Y2PtAl (P4/mmm)

The starting structure is a calculated one from the Alexandria database (agm003169341).

The geometry is from r2SCAN (our DFT code, 500 eV cutoff) under symmetry constraints. Single-point runs followed with the hybrid HSE06 (our DFT code). Values from PBEsol (our DFT code) and the machine-learned potential MACE-MPA-0 follow a separate relaxation.

Computing times, on virtual CPUs of a shared AMD EPYC server
Method | k-points | One run
r2SCAN (our DFT code) | 10×10×5 | 24 s on 1 CPU
r2SCAN (VASP) | 10×10×5 | not given
PBEsol (our DFT code) | 10×10×5 | 17 s on 1 CPU
r2SCAN+D3(BJ)+SOC (our DFT code) | 10×10×5 | 39 s on 1 CPU
HSE06 (our DFT code) | 10×10×5 | 36 s on 4 CPUs
MACE-MPA-0 | n/a | under 1 s on 1 CPU
One run is the wall time to compute the 4-atom cell from scratch, at fixed geometry with those k-points, plus any analysis of its bands, orbitals and charges, which differs between methods.

The Fermi velocity is from interpolated bands, which at times puts it 10 to 20% too low. HSE06 tends to make a metal's bands too wide and its moments too large, so a GGA is often nearer to measurement. The density of states is a broadened average over interpolated bands, and can be 20% or more from the value at the Fermi level itself.

The crystal is tetragonal, P4/mmm (No. 123), with a = 3.578 Å, c = 6.963 Å. Its sites are Al 1d (1/2, 1/2, 1/2); Y 2g (0, 0, 0.236); Pt 1c (1/2, 1/2, 0).

Formation energy (eV/atom): r2SCAN gives −0.878, PBEsol gives −0.803, MACE-MPA-0 gives −0.805
Volume per atom (Å³): r2SCAN gives 22.28, PBEsol gives 21.60, MACE-MPA-0 gives 22.67
Bulk modulus (GPa): PBEsol gives 87, MACE-MPA-0 gives 82
Density of states at E_F (states/eV per atom): r2SCAN gives 0.38, HSE06 gives 0.33, PBEsol gives 0.39
Shear modulus (GPa): PBEsol gives 39, MACE-MPA-0 gives 33
Debye temperature from elasticity (K): PBEsol gives 270, MACE-MPA-0 gives 249
Highest phonon at Γ (cm⁻¹): PBEsol gives 236, MACE-MPA-0 gives 215
Mean Fermi velocity (10⁵ m/s): r2SCAN gives 5.4, HSE06 gives 6.2, PBEsol gives 4.9

It has no band gap in r2SCAN. It has none in HSE06 either.

At 0 K, PBEsol finds no imaginary vibration at the zone centre, though MACE-MPA-0 finds it unstable, with imaginary vibration in a supercell of 16 atoms (down to 31i cm⁻¹).